Relaxed structures: KNa4CuO2Se

In KNa4CuO2Se, every Na atom was replaced by Li, Rb or Cs. Each began in the structure of KNa4CuO2Se, and the atoms and the lattice relaxed within its symmetry.

KNa4CuO2Se (P4/mmm), relaxed in HSE06 (VASP):
{"group": "P4/mmm", "cell": {"a": 4.627, "c": 8.811}, "sites": [["Cu", "1b", 0, 0, 0.5], ["K", "1a", 0, 0, 0], ["Na", "4i", 0, 0.5, 0.2517], ["O", "2g", 0, 0, 0.2962], ["Se", "1c", 0.5, 0.5, 0]]}

KNa4CuO2Se (P4/mmm), relaxed in PBEsol (VASP):
{"group": "P4/mmm", "cell": {"a": 4.624, "c": 8.704}, "sites": [["Cu", "1b", 0, 0, 0.5], ["K", "1a", 0, 0, 0], ["Na", "4i", 0, 0.5, 0.2543], ["O", "2g", 0, 0, 0.2949], ["Se", "1c", 0.5, 0.5, 0]]}

KNa4CuO2Se (P4/mmm), relaxed in vdW-DF3-opt1 (Quantum ESPRESSO):
{"group": "P4/mmm", "cell": {"a": 4.606, "c": 8.682}, "sites": [["Cu", "1b", 0, 0, 0.5], ["K", "1a", 0, 0, 0], ["Na", "4i", 0, 0.5, 0.2535], ["O", "2g", 0, 0, 0.2941], ["Se", "1c", 0.5, 0.5, 0]]}

KLi4CuO2Se (P4/mmm), unstable to distortion according to a learned potential, relaxed in PBEsol (VASP):
{"group": "P4/mmm", "cell": {"a": 4.138, "c": 8.593}, "sites": [["Cu", "1b", 0, 0, 0.5], ["K", "1a", 0, 0, 0], ["Li", "4i", 0, 0.5, 0.251], ["O", "2g", 0, 0, 0.2918], ["Se", "1c", 0.5, 0.5, 0]]}

KLi4CuO2Se (P4/mmm), unstable to distortion according to a learned potential, relaxed in r2SCAN (VASP):
{"group": "P4/mmm", "cell": {"a": 4.151, "c": 8.633}, "sites": [["Cu", "1b", 0, 0, 0.5], ["K", "1a", 0, 0, 0], ["Li", "4i", 0, 0.5, 0.251], ["O", "2g", 0, 0, 0.2922], ["Se", "1c", 0.5, 0.5, 0]]}

KLi4CuO2Se (P4/mmm), unstable to distortion according to a learned potential, relaxed in vdW-DF3-opt1 (Quantum ESPRESSO):
{"group": "P4/mmm", "cell": {"a": 4.132, "c": 8.588}, "sites": [["Cu", "1b", 0, 0, 0.5], ["K", "1a", 0, 0, 0], ["Li", "4i", 0, 0.5, 0.2505], ["O", "2g", 0, 0, 0.2912], ["Se", "1c", 0.5, 0.5, 0]]}

KRb4CuO2Se (P4/mmm), relaxed in PBEsol (VASP):
{"group": "P4/mmm", "cell": {"a": 5.55, "c": 8.742}, "sites": [["Cu", "1b", 0, 0, 0.5], ["K", "1a", 0, 0, 0], ["O", "2g", 0, 0, 0.2953], ["Rb", "4i", 0, 0.5, 0.2569], ["Se", "1c", 0.5, 0.5, 0]]}

KRb4CuO2Se (P4/mmm), relaxed in r2SCAN (VASP):
{"group": "P4/mmm", "cell": {"a": 5.594, "c": 8.803}, "sites": [["Cu", "1b", 0, 0, 0.5], ["K", "1a", 0, 0, 0], ["O", "2g", 0, 0, 0.2961], ["Rb", "4i", 0, 0.5, 0.2572], ["Se", "1c", 0.5, 0.5, 0]]}

KRb4CuO2Se (P4/mmm), relaxed in vdW-DF3-opt1 (Quantum ESPRESSO):
{"group": "P4/mmm", "cell": {"a": 5.512, "c": 8.714}, "sites": [["Cu", "1b", 0, 0, 0.5], ["K", "1a", 0, 0, 0], ["O", "2g", 0, 0, 0.2944], ["Rb", "4i", 0, 0.5, 0.2568], ["Se", "1c", 0.5, 0.5, 0]]}

KCs4CuO2Se (P4/mmm), relaxed in HSE06 (VASP):
{"group": "P4/mmm", "cell": {"a": 5.96, "c": 8.834}, "sites": [["Cs", "4i", 0, 0.5, 0.2577], ["Cu", "1b", 0, 0, 0.5], ["K", "1a", 0, 0, 0], ["O", "2g", 0, 0, 0.2957], ["Se", "1c", 0.5, 0.5, 0]]}

KCs4CuO2Se (P4/mmm), relaxed in vdW-DF3-opt1 (Quantum ESPRESSO):
{"group": "P4/mmm", "cell": {"a": 5.831, "c": 8.69}, "sites": [["Cs", "4i", 0, 0.5, 0.2593], ["Cu", "1b", 0, 0, 0.5], ["K", "1a", 0, 0, 0], ["O", "2g", 0, 0, 0.2935], ["Se", "1c", 0.5, 0.5, 0]]}
